Relaxed structures: Tl3SbS3

One point defect at a time was put into Tl3SbS3: Sb vacancy; Tl vacancy. The perfect cell has 28 atoms. Its lattice was held, and the atoms relaxed.

A neutral Sb vacancy in Tl3SbS3 (R3m), 28-atom cell, relaxed in r2SCAN:
{"group": "R3m", "cell": {"a": 9.678, "c": 30.054}, "sites": [["S", "9b", 0.0695, 0.5348, 0.1244], ["S", "9b", 0.2047, 0.4094, 0.9493], ["S", "9b", 0.205, 0.4101, 0.7117], ["S", "9b", 0.2076, 0.4151, 0.2146], ["Sb", "3a", 0, 0, 0.0065], ["Sb", "3a", 0, 0, 0.2446], ["Sb", "3a", 0, 0, 0.5025], ["Tl", "9b", 0.1855, 0.371, 0.8097], ["Tl", "9b", 0.1989, 0.3978, 0.3126], ["Tl", "9b", 0.1991, 0.3982, 0.5562], ["Tl", "9b", 0.2074, 0.4147, 0.0539]]}

A neutral Sb vacancy in Tl3SbS3 (R3m), 28-atom cell, relaxed in PBEsol:
{"group": "R3m", "cell": {"a": 9.378, "c": 29.461}, "sites": [["S", "9b", 0.0653, 0.5326, 0.3837], ["S", "9b", 0.0705, 0.5352, 0.6231], ["S", "9b", 0.073, 0.5365, 0.1178], ["S", "9b", 0.1967, 0.3934, 0.2094], ["Sb", "3a", 0, 0, 0.4972], ["Sb", "3a", 0, 0, 0.7565], ["Sb", "3a", 0, 0, 0.9975], ["Tl", "9b", 0.0464, 0.5232, 0.5229], ["Tl", "9b", 0.072, 0.536, 0.0191], ["Tl", "9b", 0.074, 0.537, 0.7762], ["Tl", "9b", 0.0854, 0.5427, 0.2804]]}

A neutral Tl vacancy in Tl3SbS3 (R3m), 28-atom cell, relaxed in r2SCAN:
27
Lattice="4.839 0 -8.3814 -4.839 0 -8.3814 -4.839 10.018 2.7938" pbc="T T T"
S -1.857 3.773 -12.342
Tl -1.987 0.833 -12.151
Tl 1.801 0.777 -12.215
S -4.791 8.743 -11.852
Tl -4.666 5.617 -11.707
Sb -0.08 4.887 -11.129
S -2.929 6.518 -9.484
Tl -0.148 0.833 -8.966
S 0.082 3.773 -8.984
Sb -4.846 7.52 -8.377
Tl -1.873 5.617 -6.869
Tl 1.919 5.788 -6.695
S -1.809 8.743 -6.687
S -7.779 8.833 -6.684
S 1.799 1.184 -6.626
S -1.935 1.276 -6.609
S -4.804 6.306 -6.261
Tl -4.802 3.263 -6.238
Sb -0.031 2.404 -5.57
Sb 0.014 9.944 -5.596
S -2.991 3.866 -3.861
Tl -2.907 8.113 -3.909
Tl -6.71 8.279 -3.862
S -0.083 1.276 -3.4
Tl -1.837 3.263 -1.104
S -1.819 6.306 -1.09
Tl -4.849 8.279 -0.639

A neutral Tl vacancy in Tl3SbS3 (R3m), 28-atom cell, relaxed in PBEsol:
27
Lattice="4.689 0 -8.1215 -4.689 0 -8.1215 -4.689 9.8202 2.7072" pbc="T T T"
S -1.865 3.712 -11.986
Tl -1.869 0.813 -11.777
Tl 1.721 0.753 -11.822
S -4.659 8.571 -11.413
Sb -0.072 4.869 -10.787
S -2.777 6.285 -9.225
Tl -0.113 0.813 -8.736
S 0.069 3.712 -8.635
Sb -4.66 7.426 -8.139
Tl -1.784 5.502 -6.593
S 1.819 1.174 -6.464
Tl 1.814 5.666 -6.462
S -1.823 8.571 -6.502
S -7.491 8.653 -6.504
S -1.915 1.221 -6.438
Tl -4.676 3.199 -6.083
S -4.675 6.187 -6.002
Sb -0.025 2.408 -5.4
Sb -9.373 9.817 -5.417
S -2.846 3.742 -3.771
Tl -2.856 7.972 -3.766
Tl -6.475 8.077 -3.738
Tl 0.129 5.502 -3.28
S -0.071 1.221 -3.244
S -1.828 6.187 -1.072
Tl -1.759 3.199 -1.03
Tl -4.689 8.077 -0.645
